Relaxed structures: GaGeSbTe4

In GaGeSbTe4, every Te atom was replaced by S or Se. Each began in the structure of GaGeSbTe4, and the atoms and the lattice relaxed within its symmetry.

GaGeSbS4 (I-4m2), unstable to distortion according to a learned potential, relaxed in LDA (VASP):
{"group": "I-4m2", "cell": {"a": 5.242, "c": 10.141}, "sites": [["Ga", "2b", 0, 0, 0.5], ["Ge", "2a", 0, 0, 0], ["S", "4e", 0, 0, 0.2618], ["S", "4f", 0, 0.5, 0.0068], ["Sb", "2d", 0, 0.5, 0.75]]}

GaGeSbSe4 (I-4m2), unstable to distortion according to a learned potential, relaxed in LDA (VASP):
{"group": "I-4m2", "cell": {"a": 5.488, "c": 10.594}, "sites": [["Ga", "2b", 0, 0, 0.5], ["Ge", "2a", 0, 0, 0], ["Sb", "2d", 0, 0.5, 0.75], ["Se", "4e", 0, 0, 0.2576], ["Se", "4f", 0, 0.5, 0.0095]]}
